Relaxed structures: TaNbNi2Al4

In TaNbNi2Al4, one Ta atom in 4 was replaced by Zr, Sn or W. All runs used one cell of 32 atoms, in which the atoms and the lattice relaxed.

TaNbNi2Al4 (Cm), relaxed in HSE06:
{"group": "Cm", "cell": {"a": 8.985, "b": 3.743, "c": 7.64, "beta": 114.84}, "sites": [["Al", "2a", 0.0177, 0.5, 0.2566], ["Al", "2a", 0.247, 0.5, 0.6335], ["Al", "2a", 0.2544, 0.5, 0.1146], ["Al", "2a", 0.4941, 0, 0.7524], ["Nb", "2a", 0.0052, 0, 0.0081], ["Ni", "2a", 0.2288, 0, 0.8525], ["Ni", "2a", 0.2629, 0, 0.3908], ["Ta", "2a", 0.4899, 0.5, 0.4915]]}

Zr substituting for Ta in TaNbNi2Al4 (Cm), 1 in 4, relaxed in r2SCAN:
32
Lattice="0 7.4875 0 3.2332 3.7438 -7.1079 -8.996 0 0.2563" pbc="T T T"
Nb -1.282 5.617 -6.882
Nb -1.282 9.358 -6.882
Nb -5.416 7.488 -6.734
Al 0.636 3.744 -6.387
Al 0.815 7.488 -6.349
Al -3.827 5.171 -6.054
Al -3.827 9.804 -6.054
Al -2.42 7.488 -5.342
Al -6.344 5.612 -5.033
Al -6.344 9.363 -5.033
Al -1.589 3.744 -4.935
Ni -0.302 5.899 -4.428
Ni -0.302 9.076 -4.428
Ni -4.689 3.744 -4.073
Ni -4.614 7.488 -4.075
Zr 1.315 3.744 -3.682
Ta 1.598 7.488 -3.636
Ta -2.914 1.904 -3.47
Ta -2.914 5.584 -3.47
Al -1.075 7.488 -2.604
Al -5.592 1.901 -2.436
Al -5.592 5.586 -2.436
Al -1.172 3.744 -2.193
Al -3.799 7.488 -1.652
Al -3.789 3.744 -1.622
Al -8.182 1.811 -1.47
Al -8.182 5.676 -1.47
Ni -2.054 1.826 -0.985
Ni -2.054 5.661 -0.985
Ni -6.37 7.488 -0.926
Ni -6.27 3.744 -0.748
Nb -0.132 7.488 -0.007

Zr substituting for Ta in TaNbNi2Al4 (Cm), 1 in 4, relaxed in PBEsol:
32
Lattice="0 7.4826 0 3.2132 3.7413 -7.0738 -8.9489 0 0.2513" pbc="T T T"
Nb -1.28 5.605 -6.862
Nb -1.28 9.36 -6.862
Nb -5.406 7.483 -6.705
Al 0.629 3.741 -6.346
Al 0.771 7.483 -6.296
Al -3.818 5.196 -6.021
Al -3.818 9.769 -6.021
Al -2.363 7.483 -5.308
Al -6.354 5.607 -5.031
Al -6.354 9.358 -5.031
Al -1.599 3.741 -4.922
Ni -0.284 5.866 -4.396
Ni -0.284 9.099 -4.396
Ni -4.669 3.741 -4.065
Ni -4.596 7.483 -4.082
Zr 1.32 3.741 -3.654
Ta 1.598 7.483 -3.611
Ta -2.894 1.9 -3.452
Ta -2.894 5.583 -3.452
Al -1.062 7.483 -2.598
Al -5.56 1.904 -2.436
Al -5.56 5.578 -2.436
Al -1.158 3.741 -2.201
Al -3.776 7.483 -1.654
Al -3.768 3.741 -1.616
Al -8.14 1.817 -1.468
Al -8.14 5.666 -1.468
Ni -2.032 1.832 -0.963
Ni -2.032 5.651 -0.963
Ni -6.338 7.483 -0.913
Ni -6.241 3.741 -0.739
Nb -0.124 7.483 -0.012

Zr substituting for Ta in TaNbNi2Al4 (Cm), 1 in 4, relaxed in HSE06:
32
Lattice="0 7.2951 0 3.2884 3.6475 -7.2052 -9.1712 0 0.25" pbc="T T T"
Nb 3.168 3.648 -7.175
Nb -1.308 5.489 -6.923
Nb -5.487 7.295 -6.855
Nb -1.308 9.101 -6.923
Al 0.688 3.648 -6.538
Al 0.936 7.295 -6.515
Al -3.876 4.983 -6.196
Al -3.876 9.607 -6.196
Al -2.663 7.295 -5.491
Al -1.489 3.648 -4.953
Al -6.313 5.479 -5.037
Al -6.313 9.111 -5.037
Ni -0.545 5.979 -4.581
Ni -0.545 8.611 -4.581
Ni -4.769 3.648 -4.093
Ni -4.659 7.295 -4.054
Zr 1.303 3.648 -3.783
Ta 1.532 7.295 -3.747
Ta -2.985 1.88 -3.55
Ta -2.985 5.415 -3.55
Al -5.734 1.842 -2.457
Al -5.734 5.453 -2.457
Al -1.127 7.295 -2.492
Al -1.17 3.648 -2.18
Al -3.907 7.295 -1.651
Al -3.869 3.648 -1.631
Al -8.256 1.739 -1.478
Al -8.256 5.556 -1.478
Ni -2.211 1.777 -1.062
Ni -2.211 5.518 -1.062
Ni -6.409 7.295 -0.955
Ni -6.343 3.648 -0.761

Sn substituting for Ta in TaNbNi2Al4 (Cm), 1 in 4, relaxed in r2SCAN:
32
Lattice="0 7.5311 0 3.2146 3.7656 -7.112 -8.9313 0 0.261" pbc="T T T"
Nb -1.265 5.632 -6.905
Nb -1.265 9.43 -6.905
Nb -5.481 7.531 -6.747
Al 0.652 7.531 -6.27
Al -3.903 5.224 -6.077
Al -3.903 9.838 -6.077
Al 0.541 3.766 -5.998
Al -2.525 7.531 -5.443
Al -6.439 5.616 -5.117
Al -6.439 9.447 -5.117
Al -1.828 3.766 -5.017
Ni 0.011 5.585 -4.254
Ni 0.011 9.477 -4.254
Ni -4.778 7.531 -4.196
Ni -4.717 3.766 -4.132
Ta 1.561 7.531 -3.676
Ta -2.912 5.681 -3.472
Ta -2.912 9.381 -3.472
Sn -7.217 3.766 -3.172
Al -1.005 7.531 -2.972
Al -1.106 3.766 -2.464
Al -5.418 1.652 -2.362
Al -5.418 5.879 -2.362
Al 0.749 1.816 -1.752
Al 0.749 5.715 -1.752
Al -3.793 3.766 -1.67
Al -3.327 7.531 -1.473
Ni -1.825 1.995 -0.91
Ni -1.825 5.536 -0.91
Ni -6.525 7.531 -0.898
Ni -6.366 3.766 -0.752
Nb -0.334 7.531 -0.155

Sn substituting for Ta in TaNbNi2Al4 (Cm), 1 in 4, relaxed in PBEsol:
32
Lattice="0 7.4993 0 3.2005 3.7497 -7.099 -8.9078 0 0.2535" pbc="T T T"
Nb -1.276 5.597 -6.904
Nb -1.276 9.402 -6.904
Nb -5.483 7.499 -6.748
Al 0.608 7.499 -6.233
Al -3.902 5.219 -6.064
Al -3.902 9.78 -6.064
Al 0.534 3.75 -5.996
Al -2.492 7.499 -5.433
Al -6.437 5.598 -5.125
Al -6.437 9.401 -5.125
Al -1.826 3.75 -5.012
Ni 0.004 5.563 -4.256
Ni 0.004 9.435 -4.256
Ni -4.765 7.499 -4.216
Ni -4.699 3.75 -4.131
Ta 1.558 7.499 -3.663
Ta -2.904 5.66 -3.471
Ta -2.904 9.338 -3.471
Sn -7.188 3.75 -3.176
Al -0.998 7.499 -2.961
Al -1.109 3.75 -2.461
Al -5.396 1.635 -2.369
Al -5.396 5.864 -2.369
Al 0.745 1.812 -1.747
Al -3.787 3.75 -1.669
Al 0.745 5.687 -1.747
Al -3.301 7.499 -1.473
Ni -1.827 1.994 -0.895
Ni -1.827 5.505 -0.895
Ni -6.513 7.499 -0.896
Ni -6.343 3.75 -0.747
Nb -0.326 7.499 -0.154

Sn substituting for Ta in TaNbNi2Al4 (Cm), 1 in 4, relaxed in HSE06:
32
Lattice="0 7.5211 0 3.2228 3.7605 -7.1026 -8.9677 0 0.2545" pbc="T T T"
Nb -1.275 5.624 -6.887
Nb -1.275 9.418 -6.887
Nb -5.482 7.521 -6.758
Al 0.659 7.521 -6.291
Al -3.93 5.183 -6.069
Al -3.93 9.859 -6.069
Al 0.524 3.761 -5.949
Al -2.585 7.521 -5.449
Al -6.465 5.596 -5.128
Al -6.465 9.446 -5.128
Al -1.835 3.761 -4.989
Ni 0.05 5.571 -4.241
Ni -4.856 7.521 -4.235
Ni 0.05 9.471 -4.241
Ni -4.802 3.761 -4.143
Ta 1.577 7.521 -3.689
Ta -2.919 5.683 -3.45
Ta -2.919 9.359 -3.45
Sn -7.239 3.761 -3.142
Al -1 7.521 -3.076
Al -5.415 1.6 -2.35
Al -1.124 3.761 -2.445
Al -5.415 5.921 -2.35
Al 0.749 1.798 -1.754
Al 0.749 5.723 -1.754
Al -3.854 3.761 -1.685
Al -3.282 7.521 -1.438
Ni -1.803 2.002 -0.898
Ni -1.803 5.519 -0.898
Ni -6.587 7.521 -0.908
Ni -6.407 3.761 -0.741
Nb -0.387 7.521 -0.179

W substituting for Ta in TaNbNi2Al4 (Cm), 1 in 4, relaxed in r2SCAN:
32
Lattice="0 7.4608 0 3.1594 3.7304 -6.9943 -8.9428 0 0.1823" pbc="T T T"
Al 0.518 3.73 -6.052
Al -3.996 5.743 -5.997
Al -3.996 9.179 -5.997
Al 0.437 7.461 -5.738
Al -2.196 3.73 -5.24
Al -2.12 7.461 -5.149
Al -6.546 5.568 -5.016
Al -6.546 9.353 -5.016
Ni -4.669 3.73 -4.373
Ni -0.376 5.6 -4.323
Ni -0.376 9.322 -4.323
Ni -4.64 7.461 -4.174
W 1.532 3.73 -3.564
Ta -2.941 1.899 -3.394
Ta -2.941 5.562 -3.394
Ta -7.087 7.461 -3.192
Al -0.979 3.73 -2.795
Al -0.945 7.461 -2.686
Al -5.484 2.261 -2.445
Al -5.484 5.2 -2.445
Al -3.877 7.461 -1.731
Al -8.123 1.931 -1.596
Al -8.123 5.53 -1.596
Al -3.223 3.73 -1.411
Ni -1.815 1.678 -0.916
Ni -1.815 5.783 -0.916
Ni -6.482 3.73 -0.661
Ni -6.325 7.461 -0.737
Nb -0.296 3.73 -0.063
Nb -4.471 1.886 0.06
Nb -4.471 5.575 0.06
Nb -8.882 7.461 0.175

W substituting for Ta in TaNbNi2Al4 (Cm), 1 in 4, relaxed in PBEsol:
32
Lattice="0 7.4386 0 3.1485 3.7193 -6.9715 -8.9195 0 0.1782" pbc="T T T"
Al 0.514 3.719 -6.04
Al -3.98 5.708 -5.985
Al -3.98 9.169 -5.985
Al 0.441 7.439 -5.749
Al -2.184 3.719 -5.225
Al -2.116 7.439 -5.132
Al -6.526 5.553 -5.007
Al -6.526 9.324 -5.007
Ni -4.671 3.719 -4.356
Ni -0.357 5.588 -4.301
Ni -0.357 9.29 -4.301
Ni -4.645 7.439 -4.166
W 1.529 3.719 -3.553
Ta -2.935 1.895 -3.389
Ta -2.935 5.543 -3.389
Ta -7.098 7.439 -3.198
Al -0.979 3.719 -2.775
Al -0.967 7.439 -2.658
Al -5.475 2.224 -2.438
Al -5.475 5.214 -2.438
Al -3.853 7.439 -1.719
Al -8.103 1.921 -1.59
Al -8.103 5.517 -1.59
Al -3.238 3.719 -1.421
Ni -1.801 1.698 -0.899
Ni -1.801 5.741 -0.899
Ni -6.473 3.719 -0.672
Ni -6.317 7.439 -0.748
Nb -0.277 3.719 -0.058
Nb -4.458 1.883 0.063
Nb -4.458 5.556 0.063
Nb -8.869 7.439 0.167

W substituting for Ta in TaNbNi2Al4 (Cm), 1 in 4, relaxed in HSE06:
32
Lattice="0 7.4089 0 3.1765 3.7045 -7.0364 -8.9667 0 0.1944" pbc="T T T"
Nb -5.691 3.704 -6.833
Al 0.53 3.704 -6.073
Al -4.002 5.754 -6.036
Al -4.002 9.063 -6.036
Al 0.442 7.409 -5.723
Al -2.199 3.704 -5.277
Al -2.098 7.409 -5.17
Al -6.543 5.529 -5.03
Al -6.543 9.289 -5.03
Ni -4.701 3.704 -4.421
Ni -0.408 5.567 -4.341
Ni -0.408 9.251 -4.341
Ni -4.618 7.409 -4.187
W 1.536 3.704 -3.601
Ta -2.968 1.905 -3.406
Ta -2.968 5.503 -3.406
Ta -7.047 7.409 -3.178
Al -0.972 3.704 -2.837
Al -0.914 7.409 -2.716
Al -5.495 2.304 -2.426
Al -5.495 5.105 -2.426
Al -3.919 7.409 -1.748
Al -8.147 1.926 -1.596
Al -8.147 5.483 -1.596
Al -3.157 3.704 -1.366
Ni -1.811 1.593 -0.944
Ni -1.811 5.816 -0.944
Ni -6.564 3.704 -0.674
Ni -6.312 7.409 -0.717
Nb -0.348 3.704 -0.065
Nb -4.488 1.872 0.047
Nb -4.488 5.537 0.047
